Relaxed structures: SrTiO3

In SrTiO3, one Sr atom in 8 was replaced by Zr or In. All runs used one cell of 40 atoms, in which the atoms and the lattice relaxed.

Zr substituting for Sr in SrTiO3 (I4/mcm), 1 in 8, relaxed in r2SCAN:
{"group": "I-4m2", "cell": {"a": 7.721, "c": 15.759}, "sites": [["O", "8g", 0.24, 0.24, 0.5], ["O", "8h", 0.2183, 0.2817, 0.25], ["O", "8i", 0, 0.2096, 0.1176], ["O", "8i", 0, 0.212, 0.6319], ["O", "8i", 0, 0.2813, 0.868], ["O", "8i", 0, 0.3168, 0.368], ["Sr", "2a", 0, 0, 0], ["Sr", "2b", 0, 0, 0.5], ["Sr", "2d", 0, 0.5, 0.75], ["Sr", "4e", 0, 0, 0.2455], ["Sr", "4f", 0, 0.5, 0.5031], ["Ti", "16j", 0.2456, 0.2524, 0.125], ["Zr", "2c", 0, 0.5, 0.25]]}

Zr substituting for Sr in SrTiO3 (I4/mcm), 1 in 8, relaxed in PBEsol:
{"group": "I-4m2", "cell": {"a": 7.683, "c": 15.683}, "sites": [["O", "8g", 0.2396, 0.2396, 0.5], ["O", "8h", 0.2187, 0.2813, 0.25], ["O", "8i", 0, 0.2079, 0.1175], ["O", "8i", 0, 0.2102, 0.6319], ["O", "8i", 0, 0.283, 0.868], ["O", "8i", 0, 0.3189, 0.3677], ["Sr", "2a", 0, 0, 0], ["Sr", "2b", 0, 0, 0.5], ["Sr", "2d", 0, 0.5, 0.75], ["Sr", "4e", 0, 0, 0.2454], ["Sr", "4f", 0, 0.5, 0.503], ["Ti", "16j", 0.2458, 0.2524, 0.1251], ["Zr", "2c", 0, 0.5, 0.25]]}

Zr substituting for Sr in SrTiO3 (I4/mcm), 1 in 8, relaxed in r2SCAN+D3(BJ):
{"group": "I-4m2", "cell": {"a": 7.695, "c": 15.711}, "sites": [["O", "8g", 0.24, 0.24, 0.5], ["O", "8h", 0.2184, 0.2816, 0.25], ["O", "8i", 0, 0.2092, 0.1176], ["O", "8i", 0, 0.2115, 0.632], ["O", "8i", 0, 0.2817, 0.868], ["O", "8i", 0, 0.3171, 0.3681], ["Sr", "2a", 0, 0, 0], ["Sr", "2b", 0, 0, 0.5], ["Sr", "2d", 0, 0.5, 0.75], ["Sr", "4e", 0, 0, 0.2454], ["Sr", "4f", 0, 0.5, 0.5032], ["Ti", "16j", 0.2458, 0.2523, 0.125], ["Zr", "2c", 0, 0.5, 0.25]]}

In substituting for Sr in SrTiO3 (I4/mcm), 1 in 8, spin-polarized, relaxed in r2SCAN (doubtful: the cell's symmetry or starting geometry may have kept it from a lower structure):
{"group": "I-4m2", "cell": {"a": 7.783, "c": 15.585}, "sites": [["In", "2c", 0, 0.5, 0.25], ["O", "8g", 0.24, 0.24, 0.5], ["O", "8h", 0.2359, 0.2641, 0.75], ["O", "8i", 0, 0.2104, 0.6244], ["O", "8i", 0, 0.2147, 0.1237], ["O", "8i", 0, 0.2829, 0.8794], ["O", "8i", 0, 0.3049, 0.3543], ["Sr", "2a", 0, 0, 0], ["Sr", "2b", 0, 0, 0.5], ["Sr", "2d", 0, 0.5, 0.75], ["Sr", "4e", 0, 0, 0.2505], ["Sr", "4f", 0, 0.5, 0.0049], ["Ti", "16j", 0.2462, 0.2512, 0.8735]]}

In substituting for Sr in SrTiO3 (I4/mcm), 1 in 8, spin-polarized, relaxed in PBEsol (doubtful: the cell's symmetry or starting geometry may have kept it from a lower structure):
{"group": "I-4m2", "cell": {"a": 7.746, "c": 15.536}, "sites": [["In", "2c", 0, 0.5, 0.25], ["O", "8g", 0.2398, 0.2398, 0.5], ["O", "8h", 0.2355, 0.2645, 0.75], ["O", "8i", 0, 0.2083, 0.6243], ["O", "8i", 0, 0.2129, 0.1234], ["O", "8i", 0, 0.2852, 0.8796], ["O", "8i", 0, 0.3054, 0.3547], ["Sr", "2a", 0, 0, 0], ["Sr", "2b", 0, 0, 0.5], ["Sr", "2d", 0, 0.5, 0.75], ["Sr", "4e", 0, 0, 0.2506], ["Sr", "4f", 0, 0.5, 0.0051], ["Ti", "16j", 0.2463, 0.2514, 0.8736]]}

In substituting for Sr in SrTiO3 (I4/mcm), 1 in 8, spin-polarized, relaxed in r2SCAN+D3(BJ) (doubtful: the cell's symmetry or starting geometry may have kept it from a lower structure):
{"group": "I-4m2", "cell": {"a": 7.755, "c": 15.548}, "sites": [["In", "2c", 0, 0.5, 0.25], ["O", "8g", 0.2399, 0.2399, 0.5], ["O", "8h", 0.2362, 0.2638, 0.75], ["O", "8i", 0, 0.2098, 0.6244], ["O", "8i", 0, 0.2144, 0.1236], ["O", "8i", 0, 0.2834, 0.8794], ["O", "8i", 0, 0.3051, 0.3545], ["Sr", "2a", 0, 0, 0], ["Sr", "2b", 0, 0, 0.5], ["Sr", "2d", 0, 0.5, 0.75], ["Sr", "4e", 0, 0, 0.2504], ["Sr", "4f", 0, 0.5, 0.0049], ["Ti", "16j", 0.2465, 0.2513, 0.8736]]}
